Relaxed structures: TiSe

In TiSe, one Ti atom in 18 was replaced by Li, Ca or Pt. All runs used one cell of 36 atoms, in which the atoms and the lattice relaxed.

Li substituting for Ti in TiSe (P63/mmc), 1 in 18, relaxed in r2SCAN:
{"group": "R-3m", "cell": {"a": 10.449, "c": 19.863}, "sites": [["Li", "3a", 0, 0, 0], ["Se", "18h", 0.105, 0.5525, 0.588], ["Se", "18h", 0.1083, 0.2166, 0.2459], ["Se", "18h", 0.1107, 0.2214, 0.5822], ["Ti", "3b", 0, 0, 0.5], ["Ti", "6c", 0, 0, 0.1593], ["Ti", "6c", 0, 0, 0.3328], ["Ti", "18f", 0, 0.3554, 0], ["Ti", "18g", 0, 0.3437, 0.5]]}

Li substituting for Ti in TiSe (P63/mmc), 1 in 18, relaxed in PBEsol:
{"group": "R-3m", "cell": {"a": 10.182, "c": 20.015}, "sites": [["Li", "3a", 0, 0, 0], ["Se", "18h", 0.1079, 0.5539, 0.5859], ["Se", "18h", 0.1096, 0.2193, 0.2479], ["Se", "18h", 0.1108, 0.2217, 0.583], ["Ti", "3b", 0, 0, 0.5], ["Ti", "6c", 0, 0, 0.1622], ["Ti", "6c", 0, 0, 0.3329], ["Ti", "18f", 0, 0.3457, 0], ["Ti", "18g", 0, 0.338, 0.5]]}

Li substituting for Ti in TiSe (P63/mmc), 1 in 18, relaxed in HSE12s:
{"group": "R-3m", "cell": {"a": 10.272, "c": 19.934}, "sites": [["Li", "3a", 0, 0, 0], ["Se", "18h", 0.1043, 0.5521, 0.5885], ["Se", "18h", 0.108, 0.216, 0.2455], ["Se", "18h", 0.1107, 0.2213, 0.5819], ["Ti", "3b", 0, 0, 0.5], ["Ti", "6c", 0, 0, 0.1592], ["Ti", "6c", 0, 0, 0.3324], ["Ti", "18f", 0, 0.3588, 0], ["Ti", "18g", 0, 0.3452, 0.5]]}

Li substituting for Ti in TiSe (P63/mmc), 1 in 18, relaxed in HSE06:
{"group": "R-3m", "cell": {"a": 10.272, "c": 20.001}, "sites": [["Li", "3a", 0, 0, 0], ["Se", "18h", 0.105, 0.5525, 0.5885], ["Se", "18h", 0.1082, 0.2165, 0.2459], ["Se", "18h", 0.1108, 0.2217, 0.5819], ["Ti", "3b", 0, 0, 0.5], ["Ti", "6c", 0, 0, 0.1596], ["Ti", "6c", 0, 0, 0.3327], ["Ti", "18f", 0, 0.3568, 0], ["Ti", "18g", 0, 0.3454, 0.5]]}

Ca substituting for Ti in TiSe (P63/mmc), 1 in 18, relaxed in r2SCAN:
{"group": "R-3m", "cell": {"a": 10.466, "c": 20.181}, "sites": [["Ca", "3a", 0, 0, 0], ["Se", "18h", 0.0976, 0.5488, 0.5814], ["Se", "18h", 0.1092, 0.2185, 0.5851], ["Se", "18h", 0.11, 0.22, 0.246], ["Ti", "3b", 0, 0, 0.5], ["Ti", "6c", 0, 0, 0.1627], ["Ti", "6c", 0, 0, 0.3299], ["Ti", "18f", 0, 0.3551, 0], ["Ti", "18g", 0, 0.326, 0.5]]}

Ca substituting for Ti in TiSe (P63/mmc), 1 in 18, relaxed in PBEsol:
{"group": "R-3m", "cell": {"a": 10.195, "c": 20.289}, "sites": [["Ca", "3a", 0, 0, 0], ["Se", "18h", 0.1009, 0.5504, 0.5804], ["Se", "18h", 0.11, 0.22, 0.5847], ["Se", "18h", 0.111, 0.222, 0.2484], ["Ti", "3b", 0, 0, 0.5], ["Ti", "6c", 0, 0, 0.165], ["Ti", "6c", 0, 0, 0.3313], ["Ti", "18f", 0, 0.3424, 0], ["Ti", "18g", 0, 0.3264, 0.5]]}

Ca substituting for Ti in TiSe (P63/mmc), 1 in 18, relaxed in HSE12s:
{"group": "R-3m", "cell": {"a": 10.304, "c": 20.272}, "sites": [["Ca", "3a", 0, 0, 0], ["Se", "18h", 0.0965, 0.5482, 0.5807], ["Se", "18h", 0.1088, 0.2175, 0.5855], ["Se", "18h", 0.1096, 0.2192, 0.2451], ["Ti", "3b", 0, 0, 0.5], ["Ti", "6c", 0, 0, 0.1624], ["Ti", "6c", 0, 0, 0.3288], ["Ti", "18f", 0, 0.3615, 0], ["Ti", "18g", 0, 0.3227, 0.5]]}

Ca substituting for Ti in TiSe (P63/mmc), 1 in 18, relaxed in HSE06:
{"group": "R-3m", "cell": {"a": 10.28, "c": 20.367}, "sites": [["Ca", "3a", 0, 0, 0], ["Se", "18h", 0.0974, 0.5487, 0.5809], ["Se", "18h", 0.1092, 0.2185, 0.5853], ["Se", "18h", 0.1099, 0.2198, 0.2459], ["Ti", "3b", 0, 0, 0.5], ["Ti", "6c", 0, 0, 0.1629], ["Ti", "6c", 0, 0, 0.3296], ["Ti", "18f", 0, 0.3572, 0], ["Ti", "18g", 0, 0.3237, 0.5]]}

Pt substituting for Ti in TiSe (P63/mmc), 1 in 18, relaxed in r2SCAN:
{"group": "R-3m", "cell": {"a": 10.504, "c": 19.776}, "sites": [["Pt", "3a", 0, 0, 0], ["Se", "18h", 0.0988, 0.5494, 0.5886], ["Se", "18h", 0.1073, 0.2145, 0.2445], ["Se", "18h", 0.1107, 0.2213, 0.5825], ["Ti", "3b", 0, 0, 0.5], ["Ti", "6c", 0, 0, 0.1565], ["Ti", "6c", 0, 0, 0.3332], ["Ti", "18f", 0, 0.3606, 0], ["Ti", "18g", 0, 0.3456, 0.5]]}

Pt substituting for Ti in TiSe (P63/mmc), 1 in 18, relaxed in PBEsol:
{"group": "R-3m", "cell": {"a": 10.217, "c": 19.984}, "sites": [["Pt", "3a", 0, 0, 0], ["Se", "18h", 0.1013, 0.5507, 0.5848], ["Se", "18h", 0.1092, 0.2183, 0.2469], ["Se", "18h", 0.1103, 0.2206, 0.5837], ["Ti", "3b", 0, 0, 0.5], ["Ti", "6c", 0, 0, 0.1596], ["Ti", "6c", 0, 0, 0.3325], ["Ti", "18f", 0, 0.3495, 0], ["Ti", "18g", 0, 0.3362, 0.5]]}

Pt substituting for Ti in TiSe (P63/mmc), 1 in 18, relaxed in HSE12s:
{"group": "R-3m", "cell": {"a": 10.341, "c": 19.813}, "sites": [["Pt", "3a", 0, 0, 0], ["Se", "18h", 0.0977, 0.5488, 0.5888], ["Se", "18h", 0.107, 0.214, 0.2441], ["Se", "18h", 0.1103, 0.2206, 0.5825], ["Ti", "3b", 0, 0, 0.5], ["Ti", "6c", 0, 0, 0.1569], ["Ti", "6c", 0, 0, 0.3326], ["Ti", "18f", 0, 0.3635, 0], ["Ti", "18g", 0, 0.3454, 0.5]]}

Pt substituting for Ti in TiSe (P63/mmc), 1 in 18, relaxed in HSE06:
{"group": "R-3m", "cell": {"a": 10.336, "c": 19.892}, "sites": [["Pt", "3a", 0, 0, 0], ["Se", "18h", 0.0982, 0.5491, 0.5884], ["Se", "18h", 0.1073, 0.2147, 0.2446], ["Se", "18h", 0.1104, 0.2208, 0.5827], ["Ti", "3b", 0, 0, 0.5], ["Ti", "6c", 0, 0, 0.1572], ["Ti", "6c", 0, 0, 0.3327], ["Ti", "18f", 0, 0.3616, 0], ["Ti", "18g", 0, 0.3445, 0.5]]}
